Relaxed structures: BePb3S4

In BePb3S4, every Be atom was replaced by Mg or Zn. Each began in the structure of BePb3S4, and the atoms and the lattice relaxed within its symmetry.

BePb3S4 (R-3m), unstable to distortion according to a learned potential, relaxed in PBEsol (VASP):
{"group": "R-3m", "cell": {"a": 3.888, "c": 40.172}, "sites": [["Be", "3a", 0, 0, 0], ["Pb", "3b", 0, 0, 0.5], ["Pb", "6c", 0, 0, 0.2577], ["S", "6c", 0, 0, 0.1209], ["S", "6c", 0, 0, 0.3616]]}

MgPb3S4 (R-3m), relaxed in r2SCAN (VASP):
{"group": "R-3m", "cell": {"a": 4.069, "c": 40.725}, "sites": [["Mg", "3a", 0, 0, 0], ["Pb", "3b", 0, 0, 0.5], ["Pb", "6c", 0, 0, 0.2546], ["S", "6c", 0, 0, 0.1227], ["S", "6c", 0, 0, 0.3668]]}

ZnPb3S4 (R-3m), unstable to distortion according to a learned potential, relaxed in r2SCAN (VASP):
{"group": "R-3m", "cell": {"a": 4.042, "c": 40.326}, "sites": [["Pb", "3b", 0, 0, 0.5], ["Pb", "6c", 0, 0, 0.2559], ["S", "6c", 0, 0, 0.122], ["S", "6c", 0, 0, 0.3653], ["Zn", "3a", 0, 0, 0]]}
